Relaxed structures: Hf5TiC3N3

One point defect at a time was put into Hf5TiC3N3: N vacancy (site 1 of 3); N vacancy (site 3 of 3). The perfect cell has 36 atoms. Its lattice was held, and the atoms relaxed.

Hf5TiC3N3 (P3m1), relaxed in r2SCAN:
{"group": "P3m1", "cell": {"a": 3.215, "c": 15.702}, "sites": [["C", "1a", 0, 0, 0.2414], ["C", "1c", "2/3", "1/3", 0.4163], ["C", "1c", "2/3", "1/3", 0.9199], ["Hf", "1a", 0, 0, 0.0043], ["Hf", "1a", 0, 0, 0.496], ["Hf", "1b", "1/3", "2/3", 0.3279], ["Hf", "1b", "1/3", "2/3", 0.8367], ["Hf", "1c", "2/3", "1/3", 0.6679], ["N", "1a", 0, 0, 0.7487], ["N", "1b", "1/3", "2/3", 0.0866], ["N", "1b", "1/3", "2/3", 0.5859], ["Ti", "1c", "2/3", "1/3", 0.1685]]}

Hf5TiC3N3 (P3m1), relaxed in PBEsol:
{"group": "P3m1", "cell": {"a": 3.195, "c": 15.596}, "sites": [["C", "1a", 0, 0, 0.7588], ["C", "1b", "1/3", "2/3", 0.0799], ["C", "1b", "1/3", "2/3", 0.5844], ["Hf", "1a", 0, 0, 0.5036], ["Hf", "1a", 0, 0, 0.9952], ["Hf", "1b", "1/3", "2/3", 0.3322], ["Hf", "1c", "2/3", "1/3", 0.1634], ["Hf", "1c", "2/3", "1/3", 0.6723], ["N", "1a", 0, 0, 0.2508], ["N", "1c", "2/3", "1/3", 0.4147], ["N", "1c", "2/3", "1/3", 0.9125], ["Ti", "1b", "1/3", "2/3", 0.8322]]}

A neutral N vacancy (site 1 of 3) in Hf5TiC3N3 (P3m1), 36-atom cell, relaxed in r2SCAN:
{"group": "P31m", "cell": {"a": 5.568, "c": 15.702}, "sites": [["C", "3c", 0, 0.3318, 0.2402], ["C", "3c", 0, 0.666, 0.9204], ["C", "3c", 0, 0.6665, 0.4162], ["Hf", "1a", 0, 0, 0.3251], ["Hf", "1a", 0, 0, 0.8397], ["Hf", "2b", "1/3", "2/3", 0.3298], ["Hf", "2b", "1/3", "2/3", 0.8365], ["Hf", "3c", 0, 0.3318, 0.4956], ["Hf", "3c", 0, 0.3465, 0.0027], ["Hf", "3c", 0, 0.6676, 0.6681], ["N", "1a", 0, 0, 0.5859], ["N", "2b", "1/3", "2/3", 0.0877], ["N", "2b", "1/3", "2/3", 0.5866], ["N", "3c", 0, 0.3318, 0.7481], ["Ti", "3c", 0, 0.6377, 0.169]]}

A neutral N vacancy (site 1 of 3) in Hf5TiC3N3 (P3m1), 36-atom cell, relaxed in PBEsol:
{"group": "P31m", "cell": {"a": 5.533, "c": 15.596}, "sites": [["C", "3c", 0, 0.3316, 0.24], ["C", "3c", 0, 0.666, 0.9208], ["C", "3c", 0, 0.6666, 0.4156], ["Hf", "1a", 0, 0, 0.3254], ["Hf", "1a", 0, 0, 0.8391], ["Hf", "2b", "1/3", "2/3", 0.3298], ["Hf", "2b", "1/3", "2/3", 0.8359], ["Hf", "3c", 0, 0.332, 0.4962], ["Hf", "3c", 0, 0.3466, 0.0029], ["Hf", "3c", 0, 0.6675, 0.668], ["N", "1a", 0, 0, 0.5853], ["N", "2b", "1/3", "2/3", 0.0882], ["N", "2b", "1/3", "2/3", 0.5859], ["N", "3c", 0, 0.3318, 0.7488], ["Ti", "3c", 0, 0.6377, 0.1687]]}

A neutral N vacancy (site 3 of 3) in Hf5TiC3N3 (P3m1), 36-atom cell, relaxed in r2SCAN:
{"group": "P31m", "cell": {"a": 5.568, "c": 15.702}, "sites": [["C", "1a", 0, 0, 0.2417], ["C", "2b", "1/3", "2/3", 0.2415], ["C", "3c", 0, 0.3323, 0.4163], ["C", "3c", 0, 0.3336, 0.9194], ["Hf", "1a", 0, 0, 0.0015], ["Hf", "1a", 0, 0, 0.4981], ["Hf", "2b", "1/3", "2/3", 0.005], ["Hf", "2b", "1/3", "2/3", 0.4967], ["Hf", "3c", 0, 0.3438, 0.6674], ["Hf", "3c", 0, 0.6526, 0.8367], ["Hf", "3c", 0, 0.6666, 0.3282], ["N", "2b", "1/3", "2/3", 0.7495], ["N", "3c", 0, 0.6648, 0.5851], ["N", "3c", 0, 0.6675, 0.0869], ["Ti", "3c", 0, 0.3317, 0.1681]]}

A neutral N vacancy (site 3 of 3) in Hf5TiC3N3 (P3m1), 36-atom cell, relaxed in PBEsol:
{"group": "P31m", "cell": {"a": 5.533, "c": 15.596}, "sites": [["C", "1a", 0, 0, 0.2415], ["C", "2b", "1/3", "2/3", 0.2413], ["C", "3c", 0, 0.3324, 0.4156], ["C", "3c", 0, 0.3336, 0.9195], ["Hf", "1a", 0, 0, 0.0022], ["Hf", "1a", 0, 0, 0.4987], ["Hf", "2b", "1/3", "2/3", 0.0056], ["Hf", "2b", "1/3", "2/3", 0.4969], ["Hf", "3c", 0, 0.3454, 0.6669], ["Hf", "3c", 0, 0.6525, 0.8369], ["Hf", "3c", 0, 0.6667, 0.328], ["N", "2b", "1/3", "2/3", 0.75], ["N", "3c", 0, 0.6655, 0.585], ["N", "3c", 0, 0.6675, 0.0878], ["Ti", "3c", 0, 0.3318, 0.1674]]}
